SnPb2SiO8 (Cmm2)

SnPb2SiO8 was built from SnGe2SiO8 (Cmmm; itself made from GeO2 by substitution) by rearranging the Si and Ge atoms into a pattern of space group Cmm2, then replacing Ge by Pb.

The DFT code relaxed the cell in PBEsol, with the DFT code's soft PAW datasets, plane waves to 420 eV, Gaussian smearing of 0.02 eV. A copy was also relaxed with the machine-learned potential SevenNet-0+D3(BJ) and r2SCAN+rVV10.

Computing times, on virtual CPUs of a shared Intel Xeon (Granite Rapids) server
Method | k-points | One run
PBEsol | 6×6×4 | 95 s on 1 CPU
r2SCAN+rVV10 | 6×6×4 | 64 s on 1 CPU
SevenNet-0+D3(BJ) | n/a | under 1 s on 1 CPU
One run is the wall time to compute the 12-atom cell from scratch, at fixed geometry with those k-points, plus any analysis of its bands, orbitals and charges, which differs between methods.

Spin-orbit coupling is left out of the properties listed below, though the crystal holds Pb.

Method | Band gap (eV) | Formation energy (eV/atom) | Volume per atom (Å³) | Bulk modulus (GPa)
PBEsol | 0.00 | −1.476 | 11.86 | n/a
SevenNet-0+D3(BJ) | n/a | −1.510 | 11.98 | 153
r2SCAN+rVV10 | 0.19 | −1.644 | 11.67 | n/a

It has no band gap in PBEsol.

At 0 K, SevenNet-0+D3(BJ) finds no imaginary vibration in a supercell of 48 atoms.

data_SnPb2SiO8
_symmetry_space_group_name_H-M 'Cmm2'
_symmetry_Int_Tables_number 35
_cell_length_a 6.657
_cell_length_b 6.68
_cell_length_c 6.399
_cell_angle_alpha 90
_cell_angle_beta 90
_cell_angle_gamma 90
loop_
_atom_site_label
_atom_site_fract_x
_atom_site_fract_y
_atom_site_fract_z
O1 0 0.2773 0.7395
O2 0.1773 0 0.9616
O3 0 0.3136 0.2606
O4 0.1861 0 0.5381
Pb1 0 0.5 0.9855
Si1 0 0 0.7454
Pb2 0 0 0.2534
Sn1 0 0.5 0.5161

Si has 6 O at 1.81 to 1.85 Å; Sn has 6 O at 2.06 to 2.09 Å; Pb has 6 O at 2.10 to 2.21 Å.